Crystal record: Zn2Ni3Si (R-3m)

This crystal was derived from Mg2Ni3Si (R-3m) by replacing Mg by Zn.

Our DFT code relaxed the cell in r2SCAN, with our DFT code's soft PAW datasets, plane waves to 500 eV, Gaussian smearing of 0.1 eV. A copy was also relaxed with the hybrid HSE06 (our DFT code), PBEsol (our DFT code) and the machine-learned potential PET-OMat-S.

Computing times, on virtual CPUs of a shared AMD EPYC server
Method | k-points | One run
r2SCAN (our DFT code) | 9×9×9 | 33 s on 1 CPU
PBEsol (our DFT code) | 9×9×9 | 26 s on 1 CPU
r2SCAN+rVV10 (our DFT code) | 9×9×9 | 25 s on 1 CPU
mBEEF (VASP) | 9×9×9 | not given
HSE06 (our DFT code) | 7×7×7 | 28 s on 4 CPUs
PET-OMat-S | n/a | under 1 s on 1 CPU
One run is the wall time to compute the 6-atom cell from scratch, at fixed geometry with those k-points, plus any analysis of its bands, orbitals and charges, which differs between methods.

The properties listed below are for a state with no moment on Ni. HSE06 tends to make a metal's bands too wide and its moments too large, so a GGA is often nearer to measurement. The density of states is a broadened average over interpolated bands, and can be 20% or more from the value at the Fermi level itself.

Formation energy (eV/atom): r2SCAN gives −0.294, HSE06 gives −0.331, PBEsol gives −0.342, PET-OMat-S gives −0.304
Volume per atom (Å³): r2SCAN gives 11.95, HSE06 gives 12.12, PBEsol gives 11.87, PET-OMat-S gives 12.38
Bulk modulus (GPa): HSE06 gives 158, PBEsol gives 173, PET-OMat-S gives 150
Density of states at E_F (states/eV per atom): r2SCAN gives 0.33, HSE06 gives 0.21, PBEsol gives 0.35
Shear modulus (GPa): PBEsol gives 79, PET-OMat-S gives 68
Debye temperature from elasticity (K): PBEsol gives 464, PET-OMat-S gives 433
Highest phonon at Γ (cm⁻¹): r2SCAN gives 510, HSE06 gives 482, PBEsol gives 517, PET-OMat-S gives 488

It has no band gap in r2SCAN, and the states at the Fermi level are mainly Ni d. It has none in HSE06 either.

At 0 K, r2SCAN finds no imaginary vibration at the zone centre, though PET-OMat-S finds it unstable, with imaginary vibration at the zone centre (down to 34i cm⁻¹).

The crystal is trigonal (R-3m). Its primitive cell in POSCAR format:
Zn2Ni3Si
1.0
2.4272 1.4013 3.5139
-2.4272 1.4013 3.5139
0 -2.8027 3.5139
Zn Si Ni
2 1 3
Direct
0.378 0.378 0.378
0.622 0.622 0.622
0 0 0
0 0 0.5
0.5 0 0
0 0.5 0